Relaxed structures: SrTiO3

In SrTiO3, one O atom in 24 was replaced by N or F. All runs used one cell of 40 atoms, in which the atoms and the lattice relaxed.

N substituting for O in SrTiO3 (Pm-3m), 1 in 24, spin-polarized, relaxed in PBE (Quantum ESPRESSO):
{"group": "P4/mmm", "cell": {"a": 7.873, "c": 7.898}, "sites": [["N", "1c", 0.5, 0.5, 0], ["O", "1a", 0, 0, 0], ["O", "1b", 0, 0, 0.5], ["O", "1d", 0.5, 0.5, 0.5], ["O", "2e", 0, 0.5, 0.5], ["O", "2f", 0, 0.5, 0], ["O", "8s", 0, 0.2498, 0.2499], ["O", "8t", 0.2489, 0.5, 0.2508], ["Sr", "4j", 0.248, 0.248, 0], ["Sr", "4k", 0.2505, 0.2505, 0.5], ["Ti", "2g", 0, 0, 0.2508], ["Ti", "2h", 0.5, 0.5, 0.25], ["Ti", "4i", 0, 0.5, 0.2498]]}

F substituting for O in SrTiO3 (Pm-3m), 1 in 24, relaxed in PBE (Quantum ESPRESSO):
{"group": "P4/mmm", "cell": {"a": 7.868, "c": 7.912}, "sites": [["F", "1c", 0.5, 0.5, 0], ["O", "1a", 0, 0, 0], ["O", "1b", 0, 0, 0.5], ["O", "1d", 0.5, 0.5, 0.5], ["O", "2e", 0, 0.5, 0.5], ["O", "2f", 0, 0.5, 0], ["O", "8s", 0, 0.25, 0.25], ["O", "8t", 0.2526, 0.5, 0.2466], ["Sr", "4j", 0.2455, 0.2455, 0], ["Sr", "4k", 0.2447, 0.2447, 0.5], ["Ti", "2g", 0, 0, 0.2499], ["Ti", "2h", 0.5, 0.5, 0.2638], ["Ti", "4i", 0, 0.5, 0.249]]}
